Relaxed structures: Cd2SSe

Films of Cd2SSe with (11-20) faces were cut to different thicknesses. Each has the bulk's composition, and bare surfaces. Indices refer to the conventional cell of the ordered crystal (R3m). On the cubic axes of the simpler crystal in which S and Se aren't told apart, (11-20) is of the type {110}. The in-plane lattice was held at the bulk's, and all atoms relaxed.

The (11-20) surface of Cd2SSe (R3m), 4.2 Å film, relaxed in PBEsol (VASP):
8
Lattice="7.3078 -0.0002 0 -2.4281 6.8804 0 0 0 15.1064" pbc="T T F"
Se 5.912 0.99 6.195
S 1.039 4.425 6.396
Cd -1.018 3.331 7.229
Cd 1.392 6.735 7.204
Cd 2.606 3.295 7.902
Cd -2.232 6.771 7.877
S 2.253 0.985 8.71
Se 4.698 4.43 8.912

The (11-20) surface of Cd2SSe (R3m), 6.3 Å film, relaxed in PBEsol (VASP):
12
Lattice="7.3078 -0.0002 0 -2.4281 6.8804 0 0 0 17.2127" pbc="T T F"
Se 6.092 0.839 6.267
S 1.193 4.338 6.422
Cd -0.992 3.319 6.878
Cd 1.384 6.737 6.944
Cd 7.153 0.186 8.606
S 2.292 0.968 8.606
Cd 2.203 3.534 8.606
Se 4.711 4.41 8.606
Cd -0.992 3.319 10.335
Cd 1.384 6.737 10.269
S 1.193 4.338 10.79
Se 6.092 0.839 10.946

The (11-20) surface of Cd2SSe (R3m), 8.4 Å film, relaxed in PBEsol (VASP):
16
Lattice="7.3078 -0.0002 0 -2.4281 6.8804 0 0 0 19.3191" pbc="T T F"
Se 6.062 0.866 6.17
S 1.177 4.343 6.43
Cd -0.965 3.276 7.02
Cd 1.453 6.712 7.073
Cd 7.267 0.103 8.355
Cd 2.286 3.475 8.487
S 2.339 0.932 8.683
Se 4.766 4.373 8.743
Se 5.98 0.933 10.576
S 1.125 4.372 10.636
Cd 3.5 0.035 10.832
Cd 6.053 3.543 10.964
Cd 2.667 3.272 12.246
Cd -2.179 6.717 12.299
S 2.391 0.903 12.889
Se 4.848 4.306 13.149
